Relaxed structures: BaAl2SnO6

In BaAl2SnO6, every Ba atom was replaced by Sr or Pb. Each began in the structure of BaAl2SnO6, and the atoms and the lattice relaxed within its symmetry.

BaAl2SnO6 (P4/mmm), unstable to distortion according to a learned potential, relaxed in mBEEF (VASP):
{"group": "P4/mmm", "cell": {"a": 3.799, "c": 7.377}, "sites": [["Al", "2g", 0, 0, 0.2398], ["Ba", "1d", 0.5, 0.5, 0.5], ["O", "1a", 0, 0, 0], ["O", "1b", 0, 0, 0.5], ["O", "4i", 0, 0.5, 0.216], ["Sn", "1c", 0.5, 0.5, 0]]}

BaAl2SnO6 (P4/mmm), unstable to distortion according to a learned potential, relaxed in rSCAN (VASP):
{"group": "P4/mmm", "cell": {"a": 3.79, "c": 7.364}, "sites": [["Al", "2g", 0, 0, 0.2404], ["Ba", "1d", 0.5, 0.5, 0.5], ["O", "1a", 0, 0, 0], ["O", "1b", 0, 0, 0.5], ["O", "4i", 0, 0.5, 0.2159], ["Sn", "1c", 0.5, 0.5, 0]]}

BaAl2SnO6 (P4/mmm), unstable to distortion according to a learned potential, relaxed in AM05 (SIESTA):
{"group": "P4/mmm", "cell": {"a": 3.815, "c": 7.429}, "sites": [["Al", "2g", 0, 0, 0.2431], ["Ba", "1d", 0.5, 0.5, 0.5], ["O", "1a", 0, 0, 0], ["O", "1b", 0, 0, 0.5], ["O", "4i", 0, 0.5, 0.2207], ["Sn", "1c", 0.5, 0.5, 0]]}

SrAl2SnO6 (P4/mmm), unstable to distortion according to a learned potential, relaxed in r2SCAN (VASP):
{"group": "P4/mmm", "cell": {"a": 3.736, "c": 7.32}, "sites": [["Al", "2g", 0, 0, 0.2452], ["O", "1a", 0, 0, 0], ["O", "1b", 0, 0, 0.5], ["O", "4i", 0, 0.5, 0.2224], ["Sn", "1c", 0.5, 0.5, 0], ["Sr", "1d", 0.5, 0.5, 0.5]]}

SrAl2SnO6 (P4/mmm), unstable to distortion according to a learned potential, relaxed in mBEEF (VASP):
{"group": "P4/mmm", "cell": {"a": 3.74, "c": 7.312}, "sites": [["Al", "2g", 0, 0, 0.2443], ["O", "1a", 0, 0, 0], ["O", "1b", 0, 0, 0.5], ["O", "4i", 0, 0.5, 0.2216], ["Sn", "1c", 0.5, 0.5, 0], ["Sr", "1d", 0.5, 0.5, 0.5]]}

SrAl2SnO6 (P4/mmm), unstable to distortion according to a learned potential, relaxed in rSCAN (VASP):
{"group": "P4/mmm", "cell": {"a": 3.724, "c": 7.303}, "sites": [["Al", "2g", 0, 0, 0.245], ["O", "1a", 0, 0, 0], ["O", "1b", 0, 0, 0.5], ["O", "4i", 0, 0.5, 0.2219], ["Sn", "1c", 0.5, 0.5, 0], ["Sr", "1d", 0.5, 0.5, 0.5]]}

SrAl2SnO6 (P4/mmm), unstable to distortion according to a learned potential, relaxed in AM05 (SIESTA):
{"group": "P4/mmm", "cell": {"a": 3.751, "c": 7.382}, "sites": [["Al", "2g", 0, 0, 0.247], ["O", "1a", 0, 0, 0], ["O", "1b", 0, 0, 0.5], ["O", "4i", 0, 0.5, 0.2274], ["Sn", "1c", 0.5, 0.5, 0], ["Sr", "1d", 0.5, 0.5, 0.5]]}

PbAl2SnO6 (P4/mmm), unstable to distortion according to a learned potential, relaxed in PBEsol (VASP):
{"group": "P4/mmm", "cell": {"a": 3.75, "c": 7.385}, "sites": [["Al", "2g", 0, 0, 0.2449], ["O", "1a", 0, 0, 0], ["O", "1b", 0, 0, 0.5], ["O", "4i", 0, 0.5, 0.223], ["Pb", "1d", 0.5, 0.5, 0.5], ["Sn", "1c", 0.5, 0.5, 0]]}

PbAl2SnO6 (P4/mmm), unstable to distortion according to a learned potential, relaxed in mBEEF (VASP):
{"group": "P4/mmm", "cell": {"a": 3.746, "c": 7.37}, "sites": [["Al", "2g", 0, 0, 0.2428], ["O", "1a", 0, 0, 0], ["O", "1b", 0, 0, 0.5], ["O", "4i", 0, 0.5, 0.22], ["Pb", "1d", 0.5, 0.5, 0.5], ["Sn", "1c", 0.5, 0.5, 0]]}

PbAl2SnO6 (P4/mmm), unstable to distortion according to a learned potential, relaxed in rSCAN (VASP):
{"group": "P4/mmm", "cell": {"a": 3.73, "c": 7.342}, "sites": [["Al", "2g", 0, 0, 0.244], ["O", "1a", 0, 0, 0], ["O", "1b", 0, 0, 0.5], ["O", "4i", 0, 0.5, 0.2216], ["Pb", "1d", 0.5, 0.5, 0.5], ["Sn", "1c", 0.5, 0.5, 0]]}

PbAl2SnO6 (P4/mmm), unstable to distortion according to a learned potential, relaxed in AM05 (SIESTA):
{"group": "P4/mmm", "cell": {"a": 3.761, "c": 7.412}, "sites": [["Al", "2g", 0, 0, 0.2457], ["O", "1a", 0, 0, 0], ["O", "1b", 0, 0, 0.5], ["O", "4i", 0, 0.5, 0.2248], ["Pb", "1d", 0.5, 0.5, 0.5], ["Sn", "1c", 0.5, 0.5, 0]]}

PbAl2SnO6 (P4/mmm), held on the lattice of BaAl2SnO6, relaxed in r2SCAN (VASP):
{"group": "P4/mmm", "cell": {"a": 3.801, "c": 7.379}, "sites": [["Al", "2g", 0, 0, 0.2431], ["O", "1a", 0, 0, 0], ["O", "1b", 0, 0, 0.5], ["O", "4i", 0, 0.5, 0.2206], ["Pb", "1d", 0.5, 0.5, 0.5], ["Sn", "1c", 0.5, 0.5, 0]]}

PbAl2SnO6 (P4/mmm), held on the lattice of BaAl2SnO6, relaxed in PBEsol (VASP):
{"group": "P4/mmm", "cell": {"a": 3.799, "c": 7.389}, "sites": [["Al", "2g", 0, 0, 0.2445], ["O", "1a", 0, 0, 0], ["O", "1b", 0, 0, 0.5], ["O", "4i", 0, 0.5, 0.223], ["Pb", "1d", 0.5, 0.5, 0.5], ["Sn", "1c", 0.5, 0.5, 0]]}

PbAl2SnO6 (P4/mmm), held on the lattice of BaAl2SnO6, relaxed in mBEEF (VASP):
{"group": "P4/mmm", "cell": {"a": 3.799, "c": 7.377}, "sites": [["Al", "2g", 0, 0, 0.2424], ["O", "1a", 0, 0, 0], ["O", "1b", 0, 0, 0.5], ["O", "4i", 0, 0.5, 0.22], ["Pb", "1d", 0.5, 0.5, 0.5], ["Sn", "1c", 0.5, 0.5, 0]]}

PbAl2SnO6 (P4/mmm), held on the lattice of BaAl2SnO6, relaxed in rSCAN (VASP):
{"group": "P4/mmm", "cell": {"a": 3.79, "c": 7.364}, "sites": [["Al", "2g", 0, 0, 0.2434], ["O", "1a", 0, 0, 0], ["O", "1b", 0, 0, 0.5], ["O", "4i", 0, 0.5, 0.2215], ["Pb", "1d", 0.5, 0.5, 0.5], ["Sn", "1c", 0.5, 0.5, 0]]}

PbAl2SnO6 (P4/mmm), held on the lattice of BaAl2SnO6, relaxed in AM05 (SIESTA):
{"group": "P4/mmm", "cell": {"a": 3.815, "c": 7.429}, "sites": [["Al", "2g", 0, 0, 0.2453], ["O", "1a", 0, 0, 0], ["O", "1b", 0, 0, 0.5], ["O", "4i", 0, 0.5, 0.2247], ["Pb", "1d", 0.5, 0.5, 0.5], ["Sn", "1c", 0.5, 0.5, 0]]}
